Relaxed structures: HfO2

Hydrostatic pressure was applied to HfO2. The atoms and the lattice relaxed at each pressure.

HfO2 (P42/nmc), at 3 GPa, relaxed in LDA (VASP):
{"group": "P4_2/nmc", "origin": 2, "cell": {"a": 3.515, "c": 5.044}, "sites": [["Hf", "2b", 0.25, 0.75, 0.75], ["O", "4d", 0.25, 0.25, 0.4594]]}

HfO2 (P42/nmc), at 6 GPa, relaxed in LDA (VASP):
{"group": "P4_2/nmc", "origin": 2, "cell": {"a": 3.503, "c": 5.017}, "sites": [["Hf", "2b", 0.25, 0.75, 0.75], ["O", "4d", 0.25, 0.25, 0.4622]]}

HfO2 (P42/nmc), at 9 GPa, relaxed in LDA (VASP):
{"group": "P4_2/nmc", "origin": 2, "cell": {"a": 3.492, "c": 4.992}, "sites": [["Hf", "2b", 0.25, 0.75, 0.75], ["O", "4d", 0.25, 0.25, 0.4648]]}

HfO2 (P42/nmc), at 12 GPa, relaxed in LDA (VASP):
{"group": "P4_2/nmc", "origin": 2, "cell": {"a": 3.481, "c": 4.968}, "sites": [["Hf", "2b", 0.25, 0.75, 0.75], ["O", "4d", 0.25, 0.25, 0.4674]]}
